Computed properties of Ti4Bi2Sb5As (Amm2)

This crystal was modelled from Ti2BiSb3 (Fmm2) by replacing 16.7% of the Sb by As in an ordered pattern.

r2SCAN: meta-GGA DFT, gave the structure
HSE06: hybrid DFT, relaxed for itself
PBEsol: plane-wave DFT, relaxed for itself
PET-MAD-S 1.6: machine-learned potential, relaxed for itself

Computing times, on virtual CPUs of a shared AMD EPYC server
Method | k-points | One run
r2SCAN | 5×5×5 | 1.7 min on 1 CPU
PBEsol | 5×5×5 | 69 s on 1 CPU
HSE06 | 5×5×5 | 68 s on 8 CPUs
PET-MAD-S 1.6 | n/a | under 1 s on 1 CPU
One run is the wall time to compute the 12-atom cell from scratch, at fixed geometry with those k-points, plus any analysis of its bands, orbitals and charges, which differs between methods.

HSE06 tends to make a metal's bands too wide and its moments too large, so a GGA is often nearer to measurement. The density of states is a broadened average over interpolated bands, and can be 20% or more from the value at the Fermi level itself.

The crystal is orthorhombic, Amm2 (No. 38), with a = 5.841 Å, b = 9.479 Å, c = 9.426 Å. Its sites are Ti 8f (0.253, 0.245, 0.001); As 2b (1/2, 0, 0.090); Sb 2a (0, 0, 0.590), 4e (1/2, 0.348, 0.249), 4d (0, 0.152, 0.253); Bi 2b (1/2, 0, 0.391), 2a (0, 0, 0.900).

Property | Method and value
Formation energy (eV/atom) | r2SCAN gives −0.355, HSE06 gives −0.397, PBEsol gives −0.400, PET-MAD-S 1.6 gives −0.361
Volume per atom (Å³) | r2SCAN gives 21.74, HSE06 gives 21.23, PBEsol gives 21.03, PET-MAD-S 1.6 gives 21.99
Bulk modulus (GPa) | PBEsol gives 97, PET-MAD-S 1.6 gives 83
Density of states within 0.4 eV of E_F (states/eV per atom) | r2SCAN gives 0.39, HSE06 gives 0.27, PBEsol gives 0.46
Shear modulus (GPa) | PBEsol gives 56, PET-MAD-S 1.6 gives 37
Debye temperature from elasticity (K) | PBEsol gives 307, PET-MAD-S 1.6 gives 252

It has no band gap in r2SCAN, and the states at the Fermi level are mainly Ti d and Sb p. It has none in HSE06 either.

At 0 K, r2SCAN finds no imaginary vibration at the zone centre. Its r2SCAN energy of mixing from Ti2BiSb3 and Ti2BiAs3 in the Fmm2 structure is +10 meV/atom.